Relaxed structures: Y2SnN

Films of Y2SnN with (11-20) faces were cut to different thicknesses. Each has the bulk's composition, and bare surfaces. Indices refer to the conventional cell of the ordered crystal (R-3m). The in-plane lattice was held at the bulk's, and all atoms relaxed.

Y2SnN (R-3m), relaxed in PBEsol (VASP):
{"group": "R-3m", "cell": {"a": 3.498, "c": 22.824}, "sites": [["N", "3b", 0, 0, 0.5], ["Sn", "3a", 0, 0, 0], ["Y", "6c", 0, 0, 0.2238]]}

The (11-20) surface of Y2SnN (R-3m), 3.5 Å film, relaxed in r2SCAN (VASP):
8
Lattice="7.8816 -0.0312 0 -1.5756 5.9438 0 0 0 14.7482" pbc="T T F"
Y 2.176 1.244 6.512
Sn -0.788 2.972 6.453
Y 4.13 4.668 6.512
N 3.941 -0.016 7.218
N 3.153 2.956 7.53
Y 4.918 1.696 8.236
Y 1.388 4.216 8.236
Sn 0 0 8.295

The (11-20) surface of Y2SnN (R-3m), 3.5 Å film, relaxed in PBEsol (VASP):
8
Lattice="7.8716 -0.0028 0 -1.5525 5.8566 0 0 0 14.7482" pbc="T T F"
Y 2.192 1.237 6.503
Sn -0.776 2.928 6.487
Y 4.128 4.617 6.503
N 3.936 -0.001 7.217
N 3.16 2.927 7.531
Y 4.904 1.689 8.246
Y 1.415 4.165 8.246
Sn 0 0 8.262

The (11-20) surface of Y2SnN (R-3m), 5.2 Å film, relaxed in r2SCAN (VASP):
12
Lattice="7.8816 -0.0312 0 -1.5756 5.9438 0 0 0 16.4964" pbc="T T F"
Y 2.283 1.438 6.402
Y 4.023 4.474 6.402
Sn -0.788 2.972 6.615
N 3.941 -0.016 6.742
Sn 0 0 8.248
Y 4.956 1.365 8.248
N 3.153 2.956 8.248
Y 1.35 4.548 8.248
N 3.941 -0.016 9.754
Sn -0.788 2.972 9.881
Y 2.283 1.438 10.094
Y 4.023 4.474 10.094

The (11-20) surface of Y2SnN (R-3m), 5.2 Å film, relaxed in PBEsol (VASP):
12
Lattice="7.8716 -0.0028 0 -1.5525 5.8566 0 0 0 16.4964" pbc="T T F"
Y 2.281 1.449 6.475
Y 4.038 4.405 6.475
Sn -0.776 2.928 6.648
N 3.936 -0.001 6.74
Sn 0 0 8.248
Y 4.959 1.338 8.248
N 3.16 2.927 8.248
Y 1.36 4.516 8.248
N 3.936 -0.001 9.757
Sn -0.776 2.928 9.848
Y 2.281 1.449 10.021
Y 4.038 4.405 10.021

The (11-20) surface of Y2SnN (R-3m), 7.0 Å film, relaxed in r2SCAN (VASP):
16
Lattice="7.8816 -0.0312 0 -1.5756 5.9438 0 0 0 18.2446" pbc="T T F"
Sn -0.788 2.972 6.264
Y 2.312 1.419 6.392
Y 3.994 4.493 6.392
N 3.941 -0.016 6.933
Sn 0 0 7.758
N 3.153 2.956 7.964
Y 5.052 1.468 8.219
Y 1.254 4.445 8.219
Y 2.042 1.473 10.026
Y 4.264 4.44 10.026
N 3.941 -0.016 10.28
Sn -0.788 2.972 10.487
N 3.153 2.956 11.312
Y 4.782 1.521 11.853
Y 1.524 4.391 11.853
Sn 0 0 11.981

The (11-20) surface of Y2SnN (R-3m), 7.0 Å film, relaxed in PBEsol (VASP):
16
Lattice="7.8716 -0.0028 0 -1.5525 5.8566 0 0 0 18.2446" pbc="T T F"
Y 2.307 1.445 6.459
Y 4.012 4.409 6.459
Sn -0.776 2.928 6.609
N 3.936 -0.001 6.861
Sn 0 0 7.877
N 3.16 2.927 8.072
Y 4.994 1.357 8.289
Y 1.325 4.496 8.289
Y 2.101 1.568 9.956
Y 4.218 4.286 9.956
N 3.936 -0.001 10.172
Sn -0.776 2.928 10.367
N 3.16 2.927 11.384
Sn 0 0 11.636
Y 4.788 1.481 11.786
Y 1.531 4.373 11.786
